Relaxed structures: Zr6Sn2O

One point defect at a time was put into Zr6Sn2O: Sn-on-Zr antisite (14-fold site); Sn vacancy. The perfect cell has 36 atoms. Its lattice was held, and the atoms relaxed.

A neutral Sn-on-Zr antisite (14-fold site) in Zr6Sn2O (P4/mnc), 36-atom cell, relaxed in r2SCAN:
36
Lattice="-6.1419 6.1419 0 -6.1419 -6.1419 0 0 -6.1419 9.5715" pbc="T T T"
Sn -4.712 -4.24 0
Zr -7.595 -1.693 0
Zr -4.421 -1.356 0
Zr -10.51 -1.185 0
O -6.122 0.086 0
Zr -7.993 1.27 0
Zr -1.661 1.387 0
Zr -4.724 1.841 0
Zr -7.576 4.109 0
O -6.401 5.768 0
Zr -6.074 -6.086 2.326
Zr -9.186 -3.055 2.393
Zr -3.106 -3.118 2.431
Zr -6.124 -0.006 2.368
Sn -3.067 -0.013 2.393
Sn -6.138 3.065 2.441
Sn -6.164 -3.019 2.481
Sn -9.141 -0.048 2.535
Zr -7.491 -7.763 4.729
Zr -7.785 -4.781 4.733
Zr -4.48 -7.475 4.796
Zr -4.8 -4.485 4.782
O -9.211 -3.061 4.773
O -3.069 -3.061 4.798
Zr -7.491 -1.621 4.843
Zr -4.48 -1.333 4.776
Zr -7.785 1.361 4.838
Zr -4.8 1.657 4.79
Sn -9.141 -6.19 7.036
Sn -6.164 -9.161 7.09
Zr -9.248 -3.118 7.141
Sn -6.138 -3.077 7.13
Sn -3.067 -6.155 7.179
Zr -6.124 -6.148 7.204
Zr -3.044 -3.055 7.179
Zr -6.074 0.056 7.245

A neutral Sn vacancy in Zr6Sn2O (P4/mnc), 36-atom cell, relaxed in r2SCAN:
{"group": "I222", "cell": {"a": 8.686, "b": 8.686, "c": 19.143}, "sites": [["O", "8k", 0.2426, 0.254, 0.8771], ["Sn", "2a", 0, 0, 0], ["Sn", "2b", 0, 0.5, 0.5], ["Sn", "2c", 0, 0, 0.5], ["Sn", "4i", 0, 0, 0.2519], ["Sn", "4j", 0, 0.5, 0.2479], ["Zr", "8k", 0.0043, 0.2242, 0.6242], ["Zr", "8k", 0.0087, 0.2161, 0.1268], ["Zr", "8k", 0.2203, 0.4954, 0.6258], ["Zr", "8k", 0.222, 0.4883, 0.1206], ["Zr", "8k", 0.2492, 0.2501, 0.751], ["Zr", "8k", 0.2496, 0.2523, 0.5008]]}
